Relaxed structures: CaHBr

In a sheet of CaHBr, every Br atom was replaced by Cl or I. Each began in the structure of CaHBr, and the atoms and the in-plane lattice relaxed within its symmetry.

A sheet of CaHBr, relaxed in PBEsol:
6
Lattice="3.7718 0 0 0 3.7718 0 0 0 18.1523" pbc="T T F"
Br 0 1.886 6.453
Ca 1.886 0 7.794
H 0 0 9.076
H 1.886 1.886 9.076
Ca 0 1.886 10.358
Br 1.886 0 11.699

A sheet of CaHCl, relaxed in PBEsol:
6
Lattice="3.6524 0 0 0 3.6524 0 0 0 18.1771" pbc="T T F"
Cl 0 1.826 6.585
Ca 1.826 0 7.76
H 0 0 9.089
H 1.826 1.826 9.089
Ca 0 1.826 10.417
Cl 1.826 0 11.592

A sheet of CaHI, relaxed in PBEsol:
6
Lattice="3.9629 0 0 0 3.9629 0 0 0 18.5598" pbc="T T F"
I 0 1.981 6.525
Ca 1.981 0 8.086
H 0 0 9.28
H 1.981 1.981 9.28
Ca 0 1.981 10.474
I 1.981 0 12.035

A sheet of CaHI, held on the lattice of CaHBr, relaxed in PBEsol:
6
Lattice="3.7719 0 0 0 3.7719 0 0 0 18.1523" pbc="T T F"
I 0 1.886 6.16
Ca 1.886 0 7.811
H 0 0 9.076
H 1.886 1.886 9.076
Ca 0 1.886 10.342
I 1.886 0 11.993
